Trigonal W3ReSSe7 from first principles

W3ReSSe7 was derived from W3MoSSe7 (P3m1; itself made from WSe2 by substitution) by replacing Mo by Re.

PBE+D3(BJ): plane-wave DFT (GPAW), gave the structure

Computing times, on virtual CPUs of a shared server
Method | k-points | One run
PBE+D3(BJ) (GPAW) | 11×11×1 | 2.1 min on 8 CPUs
One run is the wall time to compute the 12-atom cell from scratch, at fixed geometry with those k-points, plus any analysis of its bands, orbitals and charges, which differs between methods.

A machine-learned potential finds that this structure, once disturbed, distorts and gains at least 15 meV per atom. The density of states is a broadened average over interpolated bands, and can be 20% or more from the value at the Fermi level itself. The formation energy's elemental references include the S8 molecule.

The crystal is trigonal (P3m1). Its primitive cell in extended XYZ format, in Å:
12
Lattice="3.2467 0 0 -1.6234 2.8118 0 0 0 25.357" pbc="T T T"
S 0 0 4.827
Se 1.623 0.937 11.136
Se 1.623 0.937 7.741
Se 0 0 1.585
Se 1.623 0.937 23.923
Se 0 0 17.514
Se 1.623 0.937 20.528
Se 0 0 14.116
Re 0 0 9.436
W 1.623 0.937 3.294
W 0 0 22.226
W 1.623 0.937 15.816

Formation energy (eV/atom): PBE+D3(BJ) gives −0.489
Volume per atom (Å³): PBE+D3(BJ) gives 19.29
Density of states within 0.4 eV of E_F (states/eV per atom): PBE+D3(BJ) gives 0.25

It has no band gap in PBE+D3(BJ), and the states at the Fermi level are mainly Re d.